PbHgSTe (P4/mmm)

PbHgSTe was built from PbSnSTe (Pmm2; itself made from PbS by substitution) by replacing Sn by Hg.

How was it computed?
The geometry is from PBEsol (our DFT code, 420 eV cutoff) under symmetry constraints. Values from the machine-learned potential PET-OMAD-S follow a separate relaxation.

Computing times, on virtual CPUs of a shared Intel Xeon (Granite Rapids) server
Method | k-points | One run
PBEsol (our DFT code) | 9×6×9 | 42 s on 1 CPU
SCAN (VASP) | 9×6×9 | not given
PET-OMAD-S | n/a | under 1 s on 1 CPU
One run is the wall time to compute the 4-atom cell from scratch, at fixed geometry with those k-points, plus any analysis of its bands, orbitals and charges, which differs between methods.

A machine-learned potential finds that this structure, once disturbed, distorts and gains at least 64 meV per atom. The density of states is a broadened average over interpolated bands, and can be 20% or more from the value at the Fermi level itself. The formation energy's elemental references include the S8 molecule. The Fermi velocity is from interpolated bands, which at times puts it 10 to 20% too low.

Where are the atoms?
{"space_group": "P4/mmm (No. 123)", "abc_angstrom": [4.121, 4.121, 6.33], "angles": [90, 90, 90], "sites": [["S", "1b", 0, 0, 0.5], ["Hg", "1a", 0, 0, 0], ["Te", "1c", 0.5, 0.5, 0], ["Pb", "1d", 0.5, 0.5, 0.5]]}

What is known of its stability?
At 0 K, PBEsol finds it unstable, with imaginary vibration at the zone centre (down to 56i cm⁻¹).

What does the calculation predict?
Property | PBEsol | PET-OMAD-S
Formation energy (eV/atom) | −0.236 | −0.235
Volume per atom (Å³) | 26.87 | 26.94
Bulk modulus (GPa) | n/a | 51
Density of states at E_F (states/eV per atom) | 0.35 | n/a
Highest phonon at Γ (cm⁻¹) | 121 | 122
Mean Fermi velocity (10⁵ m/s) | 6.7 | n/a

It has no band gap in PBEsol.